Relaxed structures: RhAl6Ge2

Films of RhAl6Ge2 with (10-10) faces were cut to different thicknesses. Each has the bulk's composition, and bare surfaces. Indices refer to the conventional cell of the ordered crystal (P-62m). The in-plane lattice was held at the bulk's, and all atoms relaxed.

RhAl6Ge2 (P-62m), relaxed in r2SCAN:
{"group": "P-62m", "cell": {"a": 6.716, "c": 3.775}, "sites": [["Al", "3f", 0, 0.6207, 0], ["Al", "3g", 0, 0.2516, 0.5], ["Ge", "2d", "1/3", "2/3", 0.5], ["Rh", "1a", 0, 0, 0]]}

RhAl6Ge2 (P-62m), relaxed in r2SCAN+SOC:
{"group": "P-62m", "cell": {"a": 6.715, "c": 3.776}, "sites": [["Al", "3f", 0, 0.6208, 0], ["Al", "3g", 0, 0.2515, 0.5], ["Ge", "2d", "1/3", "2/3", 0.5], ["Rh", "1a", 0, 0, 0]]}

The (10-10) surface of RhAl6Ge2 (P-62m), 5.8 Å film, relaxed in r2SCAN:
9
Lattice="3.7748 0 0 0 6.716 0 0 0 17.4404" pbc="T T F"
Ge 1.887 6.631 6.544
Al 0 5.019 6.822
Al 1.887 2.328 7.358
Al 0 0.61 8.72
Rh 0 3.265 8.72
Al 1.887 5.106 8.72
Al 1.887 2.328 10.082
Al 0 5.019 10.618
Ge 1.887 6.631 10.897

The (10-10) surface of RhAl6Ge2 (P-62m), 5.8 Å film, relaxed in PBEsol:
9
Lattice="3.7553 0 0 0 6.7178 0 0 0 17.4404" pbc="T T F"
Ge 1.878 6.639 6.545
Al 0 4.91 6.751
Al 1.878 2.402 7.3
Al 0 0.634 8.72
Rh 0 3.272 8.72
Al 1.878 5.138 8.72
Al 1.878 2.402 10.14
Al 0 4.91 10.69
Ge 1.878 6.639 10.895

The (10-10) surface of RhAl6Ge2 (P-62m), 5.8 Å film, relaxed in r2SCAN+SOC:
9
Lattice="3.7757 0 0 0 6.7152 0 0 0 17.4404" pbc="T T F"
Ge 1.888 6.631 6.543
Al 0 5.016 6.821
Al 1.888 2.33 7.357
Al 0 0.61 8.72
Rh 0 3.265 8.72
Al 1.888 5.106 8.72
Al 1.888 2.33 10.083
Al 0 5.016 10.62
Ge 1.888 6.631 10.897

The (10-10) surface of RhAl6Ge2 (P-62m), 11.6 Å film, relaxed in r2SCAN:
18
Lattice="3.7748 0 0 0 6.716 0 0 0 23.2582" pbc="T T F"
Ge 1.887 6.699 6.632
Al 0 5.093 6.869
Al 1.887 2.396 7.322
Rh 0 3.312 8.63
Al 0 0.717 8.697
Al 1.887 5.044 8.795
Al 1.887 2.461 10.122
Ge 1.887 6.677 10.719
Al 0 4.538 10.912
Al 0 1.18 12.346
Ge 1.887 3.319 12.539
Al 1.887 5.819 13.137
Al 1.887 1.686 14.464
Al 0 4.075 14.561
Rh 0 6.67 14.628
Al 1.887 5.754 15.936
Al 0 1.736 16.389
Ge 1.887 3.341 16.626

The (10-10) surface of RhAl6Ge2 (P-62m), 11.6 Å film, relaxed in PBEsol:
18
Lattice="3.7553 0 0 0 6.7178 0 0 0 23.2582" pbc="T T F"
Ge 1.878 6.702 6.646
Al 0 5.015 6.794
Al 1.878 2.458 7.235
Al 0 0.724 8.647
Rh 0 3.313 8.646
Al 1.878 5.054 8.771
Al 1.878 2.45 10.107
Ge 1.878 6.673 10.72
Al 0 4.558 10.92
Al 0 1.2 12.338
Ge 1.878 3.314 12.538
Al 1.878 5.809 13.151
Al 1.878 1.695 14.487
Al 0 4.083 14.611
Rh 0 6.672 14.612
Al 1.878 5.817 16.024
Al 0 1.656 16.464
Ge 1.878 3.343 16.612

The (10-10) surface of RhAl6Ge2 (P-62m), 11.6 Å film, relaxed in r2SCAN+SOC:
18
Lattice="3.7757 0 0 0 6.7152 0 0 0 23.2582" pbc="T T F"
Ge 1.888 6.698 6.632
Al 0 5.093 6.869
Al 1.888 2.397 7.322
Rh 0 3.311 8.63
Al 0 0.717 8.699
Al 1.888 5.043 8.795
Al 1.888 2.461 10.122
Ge 1.888 6.676 10.719
Al 0 4.537 10.913
Al 0 1.18 12.345
Ge 1.888 3.319 12.539
Al 1.888 5.818 13.136
Al 1.888 1.686 14.463
Al 0 4.074 14.56
Rh 0 6.669 14.628
Al 1.888 5.754 15.936
Al 0 1.736 16.389
Ge 1.888 3.34 16.626

The (10-10) surface of RhAl6Ge2 (P-62m), 17.5 Å film, relaxed in r2SCAN:
27
Lattice="3.7748 0 0 0 6.716 0 0 0 29.076" pbc="T T F"
Ge 1.887 6.693 6.575
Al 0 5.109 6.854
Al 1.887 2.373 7.335
Rh 0 3.318 8.615
Al 0 0.705 8.727
Al 1.887 5.067 8.765
Al 1.887 2.483 10.133
Ge 1.887 6.698 10.681
Al 0 4.57 10.906
Al 0 1.265 12.349
Ge 1.887 3.334 12.561
Al 1.887 5.856 13.084
Al 1.887 1.67 14.538
Al 0 4.148 14.538
Rh 0 6.693 14.538
Al 1.887 5.856 15.992
Ge 1.887 3.334 16.515
Al 0 1.265 16.727
Al 0 4.57 18.17
Ge 1.887 6.698 18.395
Al 1.887 2.483 18.943
Al 0 0.705 20.349
Al 1.887 5.067 20.311
Rh 0 3.318 20.461
Al 1.887 2.373 21.741
Al 0 5.109 22.222
Ge 1.887 6.693 22.501

The (10-10) surface of RhAl6Ge2 (P-62m), 17.5 Å film, relaxed in PBEsol:
27
Lattice="3.7553 0 0 0 6.7178 0 0 0 29.076" pbc="T T F"
Ge 1.878 6.697 6.584
Al 0 5.055 6.801
Al 1.878 2.416 7.279
Rh 0 3.325 8.625
Al 0 0.709 8.688
Al 1.878 5.08 8.752
Al 1.878 2.482 10.121
Ge 1.878 6.705 10.676
Al 0 4.591 10.92
Al 0 1.261 12.328
Ge 1.878 3.327 12.554
Al 1.878 5.85 13.079
Al 1.878 1.668 14.538
Al 0 4.13 14.538
Rh 0 6.69 14.538
Al 1.878 5.85 15.997
Ge 1.878 3.327 16.522
Al 0 1.261 16.748
Al 0 4.591 18.156
Ge 1.878 6.705 18.4
Al 1.878 2.482 18.955
Al 1.878 5.08 20.324
Al 0 0.709 20.388
Rh 0 3.325 20.451
Al 1.878 2.416 21.797
Al 0 5.055 22.275
Ge 1.878 6.697 22.492

The (10-10) surface of RhAl6Ge2 (P-62m), 17.5 Å film, relaxed in r2SCAN+SOC:
27
Lattice="3.7757 0 0 0 6.7152 0 0 0 29.076" pbc="T T F"
Ge 1.888 6.692 6.576
Al 0 5.111 6.857
Al 1.888 2.373 7.336
Rh 0 3.316 8.616
Al 0 0.704 8.73
Al 1.888 5.065 8.766
Al 1.888 2.482 10.134
Ge 1.888 6.697 10.681
Al 0 4.569 10.907
Al 0 1.266 12.35
Ge 1.888 3.335 12.563
Al 1.888 5.857 13.085
Al 1.888 1.67 14.538
Al 0 4.15 14.538
Rh 0 6.692 14.538
Al 1.888 5.857 15.991
Ge 1.888 3.335 16.513
Al 0 1.266 16.726
Al 0 4.569 18.169
Ge 1.888 6.697 18.395
Al 1.888 2.482 18.942
Al 0 0.704 20.347
Al 1.888 5.065 20.31
Rh 0 3.316 20.46
Al 1.888 2.373 21.74
Al 0 5.111 22.219
Ge 1.888 6.692 22.5
